Relaxed structures: Sn5HgSe6

Films of Sn5HgSe6 with (010) faces were cut to different thicknesses. Each has the bulk's composition, and bare surfaces. Indices refer to the conventional cell of the ordered crystal (C2/m). On the cubic axes of the simpler crystal in which Sn and Hg aren't told apart, (010) is of the type {110}. The in-plane lattice was held at the bulk's, and all atoms relaxed.

Sn5HgSe6 (C2/m), relaxed in PBEsol:
{"group": "C2/m", "cell": {"a": 7.241, "b": 12.477, "c": 7.232, "beta": 109.26}, "sites": [["Hg", "2a", 0, 0, 0], ["Se", "4i", 0.2495, 0, 0.7518], ["Se", "8j", 0.2498, 0.1658, 0.2502], ["Sn", "2d", 0, 0.5, 0.5], ["Sn", "4g", 0, 0.3335, 0], ["Sn", "4h", 0, 0.1678, 0.5]]}

The (010) surface of Sn5HgSe6 (C2/m), 6.3 Å film, relaxed in PBEsol:
12
Lattice="7.2336 0.0104 0 -2.4013 6.8331 0 0 0 17.2011" pbc="T T F"
Sn 0 0 6.597
Sn 2.416 3.422 6.598
Se 4.816 1.704 6.735
Se 0.016 5.14 6.735
Sn 3.617 0.005 8.601
Se 1.252 1.679 8.601
Hg -1.201 3.417 8.601
Se 3.58 5.165 8.601
Se 4.816 1.704 10.466
Se 0.016 5.14 10.466
Sn 0 0 10.604
Sn 2.416 3.422 10.603

The (010) surface of Sn5HgSe6 (C2/m), 12.5 Å film, relaxed in PBEsol:
24
Lattice="7.2336 0.0104 0 -2.4013 6.8331 0 0 0 23.4572" pbc="T T F"
Se 4.642 1.461 6.392
Se 0.191 5.383 6.392
Sn 0 0 6.517
Sn 2.416 3.422 6.546
Hg -1.201 3.417 7.137
Se 1.087 1.778 8.355
Se 3.746 5.066 8.355
Sn 3.617 0.005 8.567
Sn 0 0 10.776
Se 4.828 1.723 10.806
Sn 2.416 3.422 10.78
Se 0.004 5.12 10.806
Sn 3.617 0.005 12.678
Se 1.205 1.704 12.651
Sn -1.201 3.417 12.681
Se 3.628 5.14 12.651
Sn 2.416 3.422 14.89
Se 4.946 1.649 15.103
Se -0.114 5.195 15.103
Hg 0 0 16.32
Sn 3.617 0.005 16.911
Sn -1.201 3.417 16.94
Se 1.391 1.966 17.065
Se 3.441 4.877 17.065

The (010) surface of Sn5HgSe6 (C2/m), 18.8 Å film, relaxed in PBEsol:
36
Lattice="7.2336 0.0104 0 -2.4013 6.8331 0 0 0 29.7133" pbc="T T F"
Sn 0 0 6.582
Se 4.792 1.675 6.644
Sn 2.416 3.422 6.609
Se 0.041 5.168 6.644
Hg -1.201 3.417 8.304
Sn 3.617 0.005 8.5
Se 1.167 1.719 8.455
Se 3.665 5.125 8.455
Sn 0 0 10.725
Se 4.881 1.778 10.719
Sn 2.416 3.422 10.745
Se -0.048 5.066 10.719
Sn 3.617 0.005 12.72
Se 1.233 1.732 12.699
Sn -1.201 3.417 12.734
Se 3.6 5.111 12.699
Hg 0 0 14.857
Se 4.8 1.703 14.857
Sn 2.416 3.422 14.857
Se 0.033 5.14 14.857
Sn 3.617 0.005 16.994
Se 1.233 1.732 17.014
Sn -1.201 3.417 16.979
Se 3.6 5.111 17.014
Sn 0 0 18.988
Se 4.881 1.778 18.994
Sn 2.416 3.422 18.968
Se -0.048 5.066 18.994
Sn 3.617 0.005 21.213
Se 1.167 1.719 21.258
Se 3.665 5.125 21.258
Hg -1.201 3.417 21.409
Sn 0 0 23.131
Se 4.792 1.675 23.07
Sn 2.416 3.422 23.104
Se 0.041 5.168 23.07
